Computed properties of Fe2RuNi2Cu (C2)

This crystal was built from Ru3Ni2Cu (C2; itself made from Ni by substitution) by replacing 66.7% of the Ru by Fe in an ordered pattern.

How was it computed?
The geometry is from PBEsol (our DFT code, 420 eV cutoff) under symmetry constraints. Single-point runs followed with the hybrid HSE06 (our DFT code). Values from the machine-learned potential PET-OMat-S follow a separate relaxation.

Computing times, on virtual CPUs of a shared AMD EPYC server
Method | k-points | One run
PBEsol (our DFT code) | 10×10×9 | 2.8 min on 2 CPUs
r2SCAN (our DFT code) | 10×10×9 | 2.6 min on 2 CPUs
v2-sregTM (VASP) | 10×10×9 | not given
HSE06 (our DFT code) | 8×8×7 | 3.8 min on 8 CPUs
HSEsol (our DFT code) | 8×8×7 | 2.4 min on 8 CPUs
PET-OMat-S | n/a | under 1 s on 1 CPU
PBEsol+DMFT (w2dynamics) | 10×10×8 | not given
One run is the wall time to compute the 6-atom cell from scratch, at fixed geometry with those k-points, plus any analysis of its bands, orbitals and charges, which differs between methods. DMFT's k-points and times are for primitive cells, which can have fewer atoms, and one run covers its bands and all the iterations of its loop.

HSE06 tends to make a metal's bands too wide and its moments too large, so a GGA is often nearer to measurement. Bulk Fe2RuNi2Cu was computed with parallel spins. At its relaxed geometry under PBEsol, the lower of two antiparallel starts ends within 15 meV per magnetic atom, so the true order is left open.

Where are the atoms?
{"space_group": "C2 (No. 5)", "abc_angstrom": [4.345, 7.528, 4.367], "angles": [90, 109.5, 90], "sites": [["Ni", "2a", 0, 0.9978, 0], ["Ni", "2b", 0, 0.8345, 0.5], ["Cu", "2b", 0, 0.5038, 0.5], ["Ru", "2a", 0, 0.3287, 0], ["Fe", "2a", 0, 0.669, 0], ["Fe", "2b", 0, 0.1662, 0.5]]}

What does the calculation predict?
Method | Formation energy (eV/atom) | Spin moment per atom (μB) | Volume per atom (Å³) | Bulk modulus (GPa)
PBEsol | 0.088 | 0.77 | 11.22 | n/a
HSE06 | n/a | 1.16 | n/a | n/a
PET-OMat-S | 0.101 | n/a | 11.68 | 143

It has no band gap in PBEsol, and the states at the Fermi level are mainly Fe d, Ni d and Ru d. It has none in HSE06 or HSEsol either. Dynamical mean-field theory (PBEsol+DMFT in w2dynamics; U = 9.4 eV and J = 0.98 eV on Cu d; U = 6.6 eV and J = 0.82 eV on Fe d; U = 8.5 eV and J = 0.93 eV on Ni d; U = 4.7 eV and J = 0.62 eV on Ru d) describes the paramagnet at 600 K. Such results depend on U and J. The paramagnet is a bad metal, in which d electrons of Fe scatter too strongly to form quasiparticles, so it has no mass enhancement. It has unscreened d moments of up to 2.1 μB.

What is known of its stability?
At 0 K, PET-OMat-S finds no imaginary vibration in a supercell of 48 atoms. In PBEsol it is unstable against its elements.